Trigonal Al5As2Sb3 from first principles

Al5As2Sb3 was derived from In5As2Sb3 (R-3m; itself made from InSb by substitution) by replacing In by Al.

We optimised the atoms and lattice with plane-wave PBEsol in our DFT code, keeping the symmetry. We then ran MVS (VASP) on the result. For comparison we relaxed it with the hybrid HSE06 (our DFT code) and the machine-learned potential MACE-MPA-0.

Computing times, on virtual CPUs of a shared AMD EPYC server
Method | k-points | One run
PBEsol (our DFT code) | 9×9×9 | 55 s on 1 CPU
MVS (VASP) | 9×9×9 | not given
r2SCAN (our DFT code) | 9×9×9 | 41 s on 1 CPU
HSE12 (our DFT code) | 9×9×9 | 61 s on 16 CPUs
HSE06 (our DFT code) | 9×9×9 | 47 s on 16 CPUs
MACE-MPA-0 | n/a | under 1 s on 1 CPU
One run is the wall time to compute the 10-atom cell from scratch, at fixed geometry with those k-points, plus any analysis of its bands, orbitals and charges, which differs between methods.

PBEsol: This metal's shear constants change too much with the k-mesh or smearing to give. HSE06 tends to make a metal's bands too wide and its moments too large, so a GGA is often nearer to measurement. MVS is the meta-GGA “made very simple”, a forerunner of SCAN. The density of states is a broadened average over interpolated bands, and can be 20% or more from the value at the Fermi level itself.

The crystal is trigonal (R-3m). Its primitive cell in extended XYZ format, in Å:
10
Lattice="-3.8173 0 0 1.9086 -3.3059 0 1.9086 1.102 16.6227" pbc="T T T"
As -1.909 -1.102 3.267
As 1.909 -1.102 13.356
Al 0 -2.204 11.927
Al 1.909 -1.102 8.311
Al 0 0 4.696
Al 0 -2.204 1.806
Al 0 0 14.816
Sb 0 0 10.063
Sb 0 -2.204 6.559
Sb 0 0 0

Property | Method and value
Formation energy (eV/atom) | PBEsol gives −0.077, HSE06 gives −0.094, MACE-MPA-0 gives −0.060
Volume per atom (Å³) | PBEsol gives 20.98, HSE06 gives 21.11, MACE-MPA-0 gives 21.44
Bulk modulus (GPa) | PBEsol gives 74, MACE-MPA-0 gives 61
Density of states at E_F (states/eV per atom) | PBEsol gives 0.41, HSE06 gives 0.34, MVS gives 0.32
Highest phonon at Γ (cm⁻¹) | PBEsol gives 285, MACE-MPA-0 gives 240

It has no band gap in PBEsol. It has none in HSE12 or HSE06 either.

At 0 K, PBEsol finds no imaginary vibration at the zone centre, though MACE-MPA-0 finds a vibration that is very soft or unstable.